Trigonal MgCdPt2O6 from first principles

MgCdPt2O6 was modelled from MgPtO3 (R3c) by replacing 50% of the Mg by Zn in an ordered pattern, then replacing Zn by Cd.

Our DFT code relaxed the cell in r2SCAN, with our DFT code's soft PAW datasets, plane waves to 500 eV, Gaussian smearing of 0.02 eV. That geometry also served for the hybrid HSE06 (VASP). A copy was also relaxed with PBEsol (our DFT code).

Computing times, on virtual CPUs of a shared AMD EPYC server
Method | k-points | One run
r2SCAN (our DFT code) | 6×6×6 | 70 s on 1 CPU
PBEsol (our DFT code) | 6×6×6 | 31 s on 1 CPU
r2SCAN (our DFT code, second run) | 6×6×6 | 48 s on 1 CPU
r2SCANh (VASP) | 3×3×3 | not given
HSE06 (VASP) | 3×3×3 | not given
One run is the wall time to compute the 10-atom cell from scratch, at fixed geometry with those k-points, plus any analysis of its bands, orbitals and charges, which differs between methods.

Spin-orbit coupling is left out of the properties listed below, though the crystal holds Pt.

{"space_group": "R3 (No. 146, hexagonal axes)", "abc_angstrom": [5.357, 5.357, 13.481], "angles": [90, 90, 120], "sites": [["O", "9b", 0.0704, 0.3656, 0.2726], ["O", "9b", 0.3167, 0.2952, 0.1129], ["Cd", "3a", 0, 0, 0.9771], ["Mg", "3a", 0, 0, 0.4966], ["Pt", "3a", 0, 0, 0.2033], ["Pt", "3a", 0, 0, 0.7075]]}

Mg has 6 O at 2.06 to 2.12 Å; Cd has 6 O at 2.14 to 2.46 Å; Pt has 6 O at 2.03 to 2.05 Å.

At 0 K, r2SCAN finds no imaginary vibration at the zone centre.

Property | Method and value
Band gap (eV) | r2SCAN gives 1.29, HSE06 gives 2.43, PBEsol gives 1.00
Formation energy (eV/atom) | r2SCAN gives −1.177, PBEsol gives −1.068
Volume per atom (Å³) | r2SCAN gives 11.17, PBEsol gives 11.08
Bulk modulus (GPa) | PBEsol gives 188
Harmonic-mean electron mass (m_e) | r2SCAN gives 1.272, PBEsol gives 1.503
Harmonic-mean hole mass (m_e) | r2SCAN gives 2.03, PBEsol gives 1.94

In r2SCAN the gap is direct; the valence edge is mainly O p and Pt d; the conduction edge is mainly Pt d and O p.